Relaxed structures: CsHS

In CsHS, every Cs atom was replaced by Na, K or Rb. Each began in the structure of CsHS, and the atoms and the lattice relaxed within its symmetry.

CsHS (I4mm), relaxed in r2SCAN (VASP):
{"group": "I4mm", "cell": {"a": 5.04, "c": 7.985}, "sites": [["Cs", "2a", 0, 0, 0.0019], ["H", "2a", 0, 0, 0.407], ["S", "2a", 0, 0, 0.575]]}

CsHS (I4mm), relaxed in PBEsol (Quantum ESPRESSO):
{"group": "I4mm", "cell": {"a": 4.936, "c": 7.901}, "sites": [["Cs", "2a", 0, 0, 0.9997], ["H", "2a", 0, 0, 0.4064], ["S", "2a", 0, 0, 0.5778]]}

CsHS (I4mm), relaxed in LDA (GPAW):
{"group": "I4mm", "cell": {"a": 4.849, "c": 7.536}, "sites": [["Cs", "2a", 0, 0, 0.0068], ["H", "2a", 0, 0, 0.3985], ["S", "2a", 0, 0, 0.5786]]}

CsHS (I4mm), relaxed in SCAN (VASP):
{"group": "I4mm", "cell": {"a": 5.024, "c": 7.925}, "sites": [["Cs", "2a", 0, 0, 0.0029], ["H", "2a", 0, 0, 0.406], ["S", "2a", 0, 0, 0.5749]]}

CsHS (I4mm), relaxed in HSE06 (VASP):
{"group": "I4mm", "cell": {"a": 5.044, "c": 8.118}, "sites": [["Cs", "2a", 0, 0, 0.0003], ["H", "2a", 0, 0, 0.4093], ["S", "2a", 0, 0, 0.5742]]}

CsHS (I4mm), relaxed in PBE0 (VASP):
{"group": "I4mm", "cell": {"a": 5.037, "c": 8.098}, "sites": [["Cs", "2a", 0, 0, 0.0003], ["H", "2a", 0, 0, 0.4091], ["S", "2a", 0, 0, 0.5744]]}

NaHS (I4mm), unstable to distortion according to a learned potential, relaxed in r2SCAN (VASP):
{"group": "I4mm", "cell": {"a": 4.034, "c": 6.868}, "sites": [["H", "2a", 0, 0, 0.385], ["Na", "2a", 0, 0, 0.0187], ["S", "2a", 0, 0, 0.5801]]}

NaHS (I4mm), unstable to distortion according to a learned potential, relaxed in PBEsol (Quantum ESPRESSO):
{"group": "I4mm", "cell": {"a": 4.012, "c": 6.972}, "sites": [["H", "2a", 0, 0, 0.3851], ["Na", "2a", 0, 0, 0.0195], ["S", "2a", 0, 0, 0.5793]]}

NaHS (I4mm), unstable to distortion according to a learned potential, relaxed in LDA (GPAW):
{"group": "I4mm", "cell": {"a": 3.926, "c": 6.668}, "sites": [["H", "2a", 0, 0, 0.3821], ["Na", "2a", 0, 0, 0.0159], ["S", "2a", 0, 0, 0.5857]]}

NaHS (I4mm), unstable to distortion according to a learned potential, relaxed in SCAN (VASP):
{"group": "I4mm", "cell": {"a": 4.021, "c": 6.82}, "sites": [["H", "2a", 0, 0, 0.3842], ["Na", "2a", 0, 0, 0.0193], ["S", "2a", 0, 0, 0.5803]]}

KHS (I4mm), unstable to distortion according to a learned potential, relaxed in r2SCAN (VASP):
{"group": "I4mm", "cell": {"a": 4.532, "c": 7.369}, "sites": [["H", "2a", 0, 0, 0.3976], ["K", "2a", 0, 0, 0.0068], ["S", "2a", 0, 0, 0.5795]]}

KHS (I4mm), unstable to distortion according to a learned potential, relaxed in PBEsol (Quantum ESPRESSO):
{"group": "I4mm", "cell": {"a": 4.476, "c": 7.4}, "sites": [["H", "2a", 0, 0, 0.398], ["K", "2a", 0, 0, 0.005], ["S", "2a", 0, 0, 0.5808]]}

KHS (I4mm), unstable to distortion according to a learned potential, relaxed in LDA (GPAW):
{"group": "I4mm", "cell": {"a": 4.358, "c": 7.049}, "sites": [["H", "2a", 0, 0, 0.3917], ["K", "2a", 0, 0, 0.0081], ["S", "2a", 0, 0, 0.5841]]}

KHS (I4mm), unstable to distortion according to a learned potential, relaxed in SCAN (VASP):
{"group": "I4mm", "cell": {"a": 4.515, "c": 7.316}, "sites": [["H", "2a", 0, 0, 0.3973], ["K", "2a", 0, 0, 0.0064], ["S", "2a", 0, 0, 0.5802]]}

KHS (I4mm), unstable to distortion according to a learned potential, relaxed in HSE06 (VASP):
{"group": "I4mm", "cell": {"a": 4.554, "c": 7.541}, "sites": [["H", "2a", 0, 0, 0.3999], ["K", "2a", 0, 0, 0.0066], ["S", "2a", 0, 0, 0.5773]]}

KHS (I4mm), unstable to distortion according to a learned potential, relaxed in PBE0 (VASP):
{"group": "I4mm", "cell": {"a": 4.552, "c": 7.541}, "sites": [["H", "2a", 0, 0, 0.4], ["K", "2a", 0, 0, 0.0064], ["S", "2a", 0, 0, 0.5774]]}

RbHS (I4mm), unstable to distortion according to a learned potential, relaxed in r2SCAN (VASP):
{"group": "I4mm", "cell": {"a": 4.762, "c": 7.647}, "sites": [["H", "2a", 0, 0, 0.402], ["Rb", "2a", 0, 0, 0.0045], ["S", "2a", 0, 0, 0.5773]]}

RbHS (I4mm), unstable to distortion according to a learned potential, relaxed in PBEsol (Quantum ESPRESSO):
{"group": "I4mm", "cell": {"a": 4.69, "c": 7.641}, "sites": [["H", "2a", 0, 0, 0.4021], ["Rb", "2a", 0, 0, 0.0024], ["S", "2a", 0, 0, 0.5793]]}

RbHS (I4mm), unstable to distortion according to a learned potential, relaxed in LDA (GPAW):
{"group": "I4mm", "cell": {"a": 4.587, "c": 7.295}, "sites": [["H", "2a", 0, 0, 0.3953], ["Rb", "2a", 0, 0, 0.0073], ["S", "2a", 0, 0, 0.5812]]}

RbHS (I4mm), unstable to distortion according to a learned potential, relaxed in SCAN (VASP):
{"group": "I4mm", "cell": {"a": 4.742, "c": 7.595}, "sites": [["H", "2a", 0, 0, 0.4016], ["Rb", "2a", 0, 0, 0.0044], ["S", "2a", 0, 0, 0.5779]]}

RbHS (I4mm), unstable to distortion according to a learned potential, relaxed in HSE06 (VASP):
{"group": "I4mm", "cell": {"a": 4.785, "c": 7.828}, "sites": [["H", "2a", 0, 0, 0.4048], ["Rb", "2a", 0, 0, 0.0032], ["S", "2a", 0, 0, 0.5758]]}

RbHS (I4mm), unstable to distortion according to a learned potential, relaxed in PBE0 (VASP):
{"group": "I4mm", "cell": {"a": 4.773, "c": 7.795}, "sites": [["H", "2a", 0, 0, 0.4043], ["Rb", "2a", 0, 0, 0.0036], ["S", "2a", 0, 0, 0.5759]]}

RbHS (I4mm), held on the lattice of CsHS, relaxed in r2SCAN (VASP):
{"group": "I4mm", "cell": {"a": 5.04, "c": 7.985}, "sites": [["H", "2a", 0, 0, 0.4066], ["Rb", "2a", 0, 0, 0.0027], ["S", "2a", 0, 0, 0.5745]]}

RbHS (I4mm), held on the lattice of CsHS, relaxed in PBEsol (Quantum ESPRESSO):
{"group": "I4mm", "cell": {"a": 4.936, "c": 7.902}, "sites": [["H", "2a", 0, 0, 0.4049], ["Rb", "2a", 0, 0, 0.0028], ["S", "2a", 0, 0, 0.5761]]}

RbHS (I4mm), held on the lattice of CsHS, relaxed in LDA (GPAW):
{"group": "I4mm", "cell": {"a": 4.849, "c": 7.535}, "sites": [["H", "2a", 0, 0, 0.3985], ["Rb", "2a", 0, 0, 0.0068], ["S", "2a", 0, 0, 0.5785]]}

RbHS (I4mm), held on the lattice of CsHS, relaxed in SCAN (VASP):
{"group": "I4mm", "cell": {"a": 5.024, "c": 7.923}, "sites": [["H", "2a", 0, 0, 0.4063], ["Rb", "2a", 0, 0, 0.0022], ["S", "2a", 0, 0, 0.5753]]}

RbHS (I4mm), held on the lattice of CsHS, relaxed in HSE06 (VASP):
{"group": "I4mm", "cell": {"a": 5.044, "c": 8.118}, "sites": [["H", "2a", 0, 0, 0.4073], ["Rb", "2a", 0, 0, 0.0043], ["S", "2a", 0, 0, 0.5722]]}

RbHS (I4mm), held on the lattice of CsHS, relaxed in PBE0 (VASP):
{"group": "I4mm", "cell": {"a": 5.036, "c": 8.098}, "sites": [["H", "2a", 0, 0, 0.4071], ["Rb", "2a", 0, 0, 0.0044], ["S", "2a", 0, 0, 0.5723]]}
